MgHg4Zn3Te8 (P3m1)

MgHg4Zn3Te8 was derived from MgHg4Zn3S8 (P3m1; itself made from ZnS by substitution) by replacing S by Te.

Method
The geometry is from HSE06 (VASP, 450 eV cutoff) under symmetry constraints. Values from r2SCAN (VASP) and the machine-learned potential PET-MAD-S 1.6 follow a separate relaxation.

Computing times, on virtual CPUs of a shared Intel Xeon server
Method | k-points | One run
HSE06 (VASP) | 4×4×1 | 8.2 min on 16 CPUs
r2SCAN (VASP) | 6×6×1 | 5.1 min on 6 CPUs
revM06 (VASP) | 4×4×1 | 6.6 min on 16 CPUs
G0W0@r2SCAN (VASP) | 3×3×1 | 47 min on 16 CPUs
PET-MAD-S 1.6 | n/a | under 1 s on 1 CPU
One run is the wall time to compute the 16-atom cell from scratch, at fixed geometry with those k-points, plus any analysis of its bands, orbitals and charges, which differs between methods. Semilocal runs correct the energies, forces and stresses of HSE06 (VASP) for a coarse k-mesh, and a single run's time leaves them out.

Spin-orbit coupling is left out of the properties listed below, though the crystal holds Hg and Te. The HSE06 k-mesh is coarse, which can put its gap about 0.05 eV off.

Structure
The crystal is trigonal (P3m1). Its primitive cell in extended XYZ format, in Å:
16
Lattice="4.5184 0 0 -2.2592 3.9131 0 0 0 29.6161" pbc="T T T"
Mg 0 0 29.604
Te 0 0 17.455
Te 2.259 1.304 28.666
Te 0 2.609 6.659
Te 2.259 1.304 10.129
Te 0 2.609 24.795
Te 0 2.609 14.006
Te 2.259 1.304 21.325
Te 0 0 2.782
Zn 0 2.609 22.121
Zn 2.259 1.304 7.454
Zn 0 0 14.794
Hg 0 2.609 3.839
Hg 2.259 1.304 25.843
Hg 0 2.609 11.182
Hg 2.259 1.304 18.5

Properties
Band gap (eV): HSE06 gives 0.83, r2SCAN gives 0.42
Formation energy (eV/atom): HSE06 gives −0.477, r2SCAN gives −0.415, PET-MAD-S 1.6 gives −0.445
Volume per atom (Å³): HSE06 gives 32.73, r2SCAN gives 32.62, PET-MAD-S 1.6 gives 32.57
Bulk modulus (GPa): PET-MAD-S 1.6 gives 41

In HSE06 the gap is direct; the valence edge is mainly Te p; the conduction edge is mainly Te s and Hg s. revM06 typically makes a semiconductor's gap 1.3 eV too wide. The hybrid revM06 in the program VASP disagrees on the band gap, giving 2.31 eV. All-electron LDA in the program FLEUR disagrees on the band gap, giving 0.00 eV.

Stability
At 0 K, PET-MAD-S 1.6 finds no imaginary vibration in a supercell of 64 atoms.